Relaxed structures: ZrNbN2

The Zr and Nb atoms of ZrNbN2 were arranged in different patterns on the sites that they share. All patterns used one cell of 12 atoms with 6 of these sites, and the atoms and the lattice relaxed.

ZrNbN2 (P3m1), unstable to distortion according to a learned potential, relaxed in r2SCAN (VASP):
{"group": "P3m1", "cell": {"a": 3.179, "c": 15.577}, "sites": [["N", "1a", 0, 0, 0.5066], ["N", "1a", 0, 0, 0.9994], ["N", "1b", "1/3", "2/3", 0.1629], ["N", "1b", "1/3", "2/3", 0.6676], ["N", "1c", "2/3", "1/3", 0.3339], ["N", "1c", "2/3", "1/3", 0.8296], ["Nb", "1a", 0, 0, 0.7488], ["Nb", "1c", "2/3", "1/3", 0.082], ["Nb", "1c", "2/3", "1/3", 0.5862], ["Zr", "1a", 0, 0, 0.2469], ["Zr", "1b", "1/3", "2/3", 0.421], ["Zr", "1b", "1/3", "2/3", 0.9151]]}

ZrNbN2 (P3m1), unstable to distortion according to a learned potential, relaxed in PBEsol (VASP):
{"group": "P3m1", "cell": {"a": 3.154, "c": 15.476}, "sites": [["N", "1a", 0, 0, 0], ["N", "1a", 0, 0, 0.5073], ["N", "1b", "1/3", "2/3", 0.1622], ["N", "1b", "1/3", "2/3", 0.6677], ["N", "1c", "2/3", "1/3", 0.334], ["N", "1c", "2/3", "1/3", 0.8289], ["Nb", "1a", 0, 0, 0.7485], ["Nb", "1c", "2/3", "1/3", 0.0818], ["Nb", "1c", "2/3", "1/3", 0.5866], ["Zr", "1a", 0, 0, 0.2471], ["Zr", "1b", "1/3", "2/3", 0.4208], ["Zr", "1b", "1/3", "2/3", 0.9151]]}

ZrNbN2 (P-3m1), unstable to distortion according to a learned potential, relaxed in r2SCAN (VASP):
{"group": "P-3m1", "cell": {"a": 3.188, "c": 15.504}, "sites": [["N", "2c", 0, 0, 0.2595], ["N", "2d", "1/3", "2/3", 0.4212], ["N", "2d", "1/3", "2/3", 0.9127], ["Nb", "1b", 0, 0, 0.5], ["Nb", "2d", "1/3", "2/3", 0.6603], ["Zr", "1a", 0, 0, 0], ["Zr", "2d", "1/3", "2/3", 0.1732]]}

ZrNbN2 (P-3m1), unstable to distortion according to a learned potential, relaxed in PBEsol (VASP):
{"group": "P-3m1", "cell": {"a": 3.163, "c": 15.407}, "sites": [["N", "2c", 0, 0, 0.2601], ["N", "2d", "1/3", "2/3", 0.4212], ["N", "2d", "1/3", "2/3", 0.9128], ["Nb", "1b", 0, 0, 0.5], ["Nb", "2d", "1/3", "2/3", 0.6604], ["Zr", "1a", 0, 0, 0], ["Zr", "2d", "1/3", "2/3", 0.1731]]}
